Relaxed structures: Ba2SrO3

Hydrostatic pressure was applied to Ba2SrO3. The atoms and the lattice relaxed at each pressure.

Ba2SrO3 (Cmcm), relaxed in r2SCAN+D3(BJ)+SOC (our DFT code):
{"group": "Cmcm", "cell": {"a": 11.166, "b": 6.368, "c": 6.441}, "sites": [["Ba", "8g", 0.1656, 0.1679, 0.25], ["O", "4a", 0, 0, 0], ["O", "8e", 0.1536, 0.5, 0], ["Sr", "4c", 0, 0.3371, 0.75]]}

Ba2SrO3 (Cmcm), relaxed in TM (VASP):
{"group": "Cmcm", "cell": {"a": 11.189, "b": 6.377, "c": 6.459}, "sites": [["Ba", "8g", 0.1658, 0.1677, 0.25], ["O", "4a", 0, 0, 0], ["O", "8e", 0.1543, 0.5, 0], ["Sr", "4c", 0, 0.3363, 0.75]]}

Ba2SrO3 (Cmcm), relaxed in HSE06 (our DFT code):
{"group": "Cmcm", "cell": {"a": 11.19, "b": 6.397, "c": 6.449}, "sites": [["Ba", "8g", 0.1652, 0.1684, 0.25], ["O", "4a", 0, 0, 0], ["O", "8e", 0.1543, 0.5, 0], ["Sr", "4c", 0, 0.338, 0.75]]}

Ba2SrO3 (Cmcm), relaxed in LDA (SIESTA):
{"group": "Cmcm", "cell": {"a": 11.015, "b": 6.29, "c": 6.342}, "sites": [["Ba", "8g", 0.1661, 0.3327, 0.25], ["O", "4b", 0, 0.5, 0], ["O", "8e", 0.1538, 0, 0], ["Sr", "4c", 0, 0.1634, 0.75]]}

Ba2SrO3 (Cmcm), at 1.5 GPa, relaxed in r2SCAN (our DFT code):
{"group": "Cmcm", "cell": {"a": 11.143, "b": 6.353, "c": 6.43}, "sites": [["Ba", "8g", 0.1657, 0.1678, 0.25], ["O", "4a", 0, 0, 0], ["O", "8e", 0.1536, 0.5, 0], ["Sr", "4c", 0, 0.3369, 0.75]]}

Ba2SrO3 (Cmcm), at 1.5 GPa, relaxed in PBEsol (our DFT code):
{"group": "Cmcm", "cell": {"a": 11.035, "b": 6.292, "c": 6.361}, "sites": [["Ba", "8g", 0.1659, 0.1677, 0.25], ["O", "4a", 0, 0, 0], ["O", "8e", 0.1539, 0.5, 0], ["Sr", "4c", 0, 0.3365, 0.75]]}

Ba2SrO3 (Cmcm), at 1.5 GPa, relaxed in r2SCAN+D3(BJ)+SOC (our DFT code):
{"group": "Cmcm", "cell": {"a": 11.099, "b": 6.324, "c": 6.407}, "sites": [["Ba", "8g", 0.1659, 0.1675, 0.25], ["O", "4a", 0, 0, 0], ["O", "8e", 0.1535, 0.5, 0], ["Sr", "4c", 0, 0.3365, 0.75]]}

Ba2SrO3 (Cmcm), at 1.5 GPa, relaxed in TM (VASP):
{"group": "Cmcm", "cell": {"a": 11.117, "b": 6.332, "c": 6.425}, "sites": [["Ba", "8g", 0.1661, 0.1672, 0.25], ["O", "4a", 0, 0, 0], ["O", "8e", 0.1542, 0.5, 0], ["Sr", "4c", 0, 0.3359, 0.75]]}

Ba2SrO3 (Cmcm), at 1.5 GPa, relaxed in HSE06 (our DFT code):
{"group": "Cmcm", "cell": {"a": 11.119, "b": 6.352, "c": 6.414}, "sites": [["Ba", "8g", 0.1655, 0.168, 0.25], ["O", "4a", 0, 0, 0], ["O", "8e", 0.1542, 0.5, 0], ["Sr", "4c", 0, 0.3374, 0.75]]}

Ba2SrO3 (Cmcm), at 1.5 GPa, relaxed in LDA (SIESTA):
{"group": "Cmcm", "cell": {"a": 10.956, "b": 6.252, "c": 6.313}, "sites": [["Ba", "8g", 0.1663, 0.167, 0.25], ["O", "4a", 0, 0, 0], ["O", "8e", 0.1537, 0.5, 0], ["Sr", "4c", 0, 0.3362, 0.75]]}

Ba2SrO3 (Cmcm), at 3 GPa, relaxed in r2SCAN (our DFT code):
{"group": "Cmcm", "cell": {"a": 11.08, "b": 6.312, "c": 6.398}, "sites": [["Ba", "8g", 0.166, 0.1674, 0.25], ["O", "4a", 0, 0, 0], ["O", "8e", 0.1535, 0.5, 0], ["Sr", "4c", 0, 0.3364, 0.75]]}

Ba2SrO3 (Cmcm), at 3 GPa, relaxed in PBEsol (our DFT code):
{"group": "Cmcm", "cell": {"a": 10.972, "b": 6.251, "c": 6.33}, "sites": [["Ba", "8g", 0.1661, 0.1673, 0.25], ["O", "4a", 0, 0, 0], ["O", "8e", 0.1538, 0.5, 0], ["Sr", "4c", 0, 0.336, 0.75]]}

Ba2SrO3 (Cmcm), at 3 GPa, relaxed in r2SCAN+D3(BJ)+SOC (our DFT code):
{"group": "Cmcm", "cell": {"a": 11.036, "b": 6.284, "c": 6.376}, "sites": [["Ba", "8g", 0.1661, 0.1672, 0.25], ["O", "4a", 0, 0, 0], ["O", "8e", 0.1534, 0.5, 0], ["Sr", "4c", 0, 0.3361, 0.75]]}

Ba2SrO3 (Cmcm), at 3 GPa, relaxed in TM (VASP):
{"group": "Cmcm", "cell": {"a": 11.052, "b": 6.289, "c": 6.393}, "sites": [["Ba", "8g", 0.1664, 0.1669, 0.25], ["O", "4a", 0, 0, 0], ["O", "8e", 0.1541, 0.5, 0], ["Sr", "4c", 0, 0.3355, 0.75]]}

Ba2SrO3 (Cmcm), at 3 GPa, relaxed in HSE06 (our DFT code):
{"group": "Cmcm", "cell": {"a": 11.054, "b": 6.311, "c": 6.382}, "sites": [["Ba", "8g", 0.1657, 0.1677, 0.25], ["O", "4a", 0, 0, 0], ["O", "8e", 0.1542, 0.5, 0], ["Sr", "4c", 0, 0.3369, 0.75]]}

Ba2SrO3 (Cmcm), at 3 GPa, relaxed in LDA (SIESTA):
{"group": "Cmcm", "cell": {"a": 10.905, "b": 6.213, "c": 6.285}, "sites": [["Ba", "8g", 0.1665, 0.1668, 0.25], ["O", "4a", 0, 0, 0], ["O", "8e", 0.1535, 0.5, 0], ["Sr", "4c", 0, 0.3356, 0.75]]}

Ba2SrO3 (Cmcm), at 4.5 GPa, relaxed in r2SCAN (our DFT code):
{"group": "Cmcm", "cell": {"a": 11.02, "b": 6.273, "c": 6.369}, "sites": [["Ba", "8g", 0.1662, 0.1671, 0.25], ["O", "4a", 0, 0, 0], ["O", "8e", 0.1534, 0.5, 0], ["Sr", "4c", 0, 0.336, 0.75]]}

Ba2SrO3 (Cmcm), at 4.5 GPa, relaxed in PBEsol (our DFT code):
{"group": "Cmcm", "cell": {"a": 10.916, "b": 6.214, "c": 6.301}, "sites": [["Ba", "8g", 0.1663, 0.167, 0.25], ["O", "4a", 0, 0, 0], ["O", "8e", 0.1537, 0.5, 0], ["Sr", "4c", 0, 0.3356, 0.75]]}

Ba2SrO3 (Cmcm), at 4.5 GPa, relaxed in r2SCAN+D3(BJ)+SOC (our DFT code):
{"group": "Cmcm", "cell": {"a": 10.979, "b": 6.246, "c": 6.348}, "sites": [["Ba", "8g", 0.1664, 0.1669, 0.25], ["O", "4a", 0, 0, 0], ["O", "8e", 0.1533, 0.5, 0], ["Sr", "4c", 0, 0.3357, 0.75]]}

Ba2SrO3 (Cmcm), at 4.5 GPa, relaxed in TM (VASP):
{"group": "Cmcm", "cell": {"a": 10.993, "b": 6.249, "c": 6.363}, "sites": [["Ba", "8g", 0.1666, 0.1666, 0.25], ["O", "4a", 0, 0, 0], ["O", "8e", 0.154, 0.5, 0], ["Sr", "4c", 0, 0.3351, 0.75]]}

Ba2SrO3 (Cmcm), at 4.5 GPa, relaxed in HSE06 (our DFT code):
{"group": "Cmcm", "cell": {"a": 10.994, "b": 6.273, "c": 6.352}, "sites": [["Ba", "8g", 0.166, 0.1674, 0.25], ["O", "4a", 0, 0, 0], ["O", "8e", 0.1541, 0.5, 0], ["Sr", "4c", 0, 0.3365, 0.75]]}

Ba2SrO3 (Cmcm), at 4.5 GPa, relaxed in LDA (SIESTA):
{"group": "Cmcm", "cell": {"a": 10.854, "b": 6.18, "c": 6.258}, "sites": [["Ba", "8g", 0.1667, 0.1665, 0.25], ["O", "4a", 0, 0, 0], ["O", "8e", 0.1534, 0.5, 0], ["Sr", "4c", 0, 0.3352, 0.75]]}

Ba2SrO3 (Cmcm), at 6 GPa, relaxed in r2SCAN (our DFT code):
{"group": "Cmcm", "cell": {"a": 10.966, "b": 6.237, "c": 6.341}, "sites": [["Ba", "8g", 0.1664, 0.1668, 0.25], ["O", "4a", 0, 0, 0], ["O", "8e", 0.1533, 0.5, 0], ["Sr", "4c", 0, 0.3356, 0.75]]}

Ba2SrO3 (Cmcm), at 6 GPa, relaxed in PBEsol (our DFT code):
{"group": "Cmcm", "cell": {"a": 10.862, "b": 6.177, "c": 6.274}, "sites": [["Ba", "8g", 0.1665, 0.1667, 0.25], ["O", "4a", 0, 0, 0], ["O", "8e", 0.1535, 0.5, 0], ["Sr", "4c", 0, 0.3353, 0.75]]}

Ba2SrO3 (Cmcm), at 6 GPa, relaxed in r2SCAN+D3(BJ)+SOC (our DFT code):
{"group": "Cmcm", "cell": {"a": 10.926, "b": 6.211, "c": 6.321}, "sites": [["Ba", "8g", 0.1665, 0.1666, 0.25], ["O", "4a", 0, 0, 0], ["O", "8e", 0.1532, 0.5, 0], ["Sr", "4c", 0, 0.3353, 0.75]]}

Ba2SrO3 (Cmcm), at 6 GPa, relaxed in TM (VASP):
{"group": "Cmcm", "cell": {"a": 10.939, "b": 6.212, "c": 6.336}, "sites": [["Ba", "8g", 0.1667, 0.1662, 0.25], ["O", "4a", 0, 0, 0], ["O", "8e", 0.1538, 0.5, 0], ["Sr", "4c", 0, 0.3348, 0.75]]}

Ba2SrO3 (Cmcm), at 6 GPa, relaxed in HSE06 (our DFT code):
{"group": "Cmcm", "cell": {"a": 10.938, "b": 6.236, "c": 6.324}, "sites": [["Ba", "8g", 0.1662, 0.1671, 0.25], ["O", "4a", 0, 0, 0], ["O", "8e", 0.154, 0.5, 0], ["Sr", "4c", 0, 0.3361, 0.75]]}

Ba2SrO3 (Cmcm), at 6 GPa, relaxed in LDA (SIESTA):
{"group": "Cmcm", "cell": {"a": 10.807, "b": 6.148, "c": 6.234}, "sites": [["Ba", "8g", 0.1669, 0.1662, 0.25], ["O", "4a", 0, 0, 0], ["O", "8e", 0.1532, 0.5, 0], ["Sr", "4c", 0, 0.3349, 0.75]]}
